Computed properties of Mg3Zn5S6Se2 (P3m1)

Mg3Zn5S6Se2 was modelled from Cd3Zn5S6Se2 (P3m1; itself made from ZnS by substitution) by replacing Cd by Mg.

The geometry is from r2SCAN (VASP, 450 eV cutoff) under symmetry constraints. Single-point runs followed with the hybrid HSE06 (VASP). Values from PBEsol (VASP) follow a separate relaxation.

Computing times, on virtual CPUs of a shared AMD EPYC server
Method | k-points | One run
r2SCAN (VASP) | 7×7×1 | 3.4 min on 6 CPUs
PBEsol (VASP) | 7×7×1 | 3.4 min on 1 CPU
M08-HX (VASP) | 4×4×1 | 9.8 min on 6 CPUs
HSE06 (VASP) | 4×4×1 | 9.4 min on 6 CPUs
One run is the wall time to compute the 16-atom cell from scratch, at fixed geometry with those k-points, plus any analysis of its bands, orbitals and charges, which differs between methods.

The formation energy's elemental references include the S8 molecule.

The crystal is trigonal (P3m1). Its primitive cell in extended XYZ format, in Å:
16
Lattice="3.9202 0 0 -1.9601 3.395 0 0 0 25.7754" pbc="T T T"
S 0 0 15.14
S 1.96 1.132 25.126
S 1.96 1.132 8.787
S 0 2.263 22.056
S 0 2.263 11.849
S 0 0 2.408
Zn 0 2.263 3.123
Zn 0 0 0.074
Zn 1.96 1.132 22.794
Zn 1.96 1.132 6.455
Zn 0 2.263 9.515
Se 0 2.263 5.573
Se 1.96 1.132 18.564
Mg 0 2.263 19.607
Mg 0 0 12.695
Mg 1.96 1.132 16.005

Property | r2SCAN | HSE06 | PBEsol
Band gap (eV) | 2.24 | 2.83 | 1.60
Formation energy (eV/atom) | −1.172 | n/a | −0.973
Volume per atom (Å³) | 21.44 | n/a | 21.21
Harmonic-mean electron mass (m_e) | 0.224 | n/a | 0.186
Harmonic-mean hole mass (m_e) | 0.50 | n/a | 0.44

In r2SCAN the gap is direct; the valence edge is mainly Se p; the conduction edge is mainly Zn s and S s. M08-HX typically makes a semiconductor's gap 2.1 eV too wide. The hybrid M08-HX in the program VASP disagrees on the band gap, giving 5.25 eV.

At 0 K, the machine-learned potential PET-MAD-S 1.6 finds no imaginary vibration in a supercell of 64 atoms.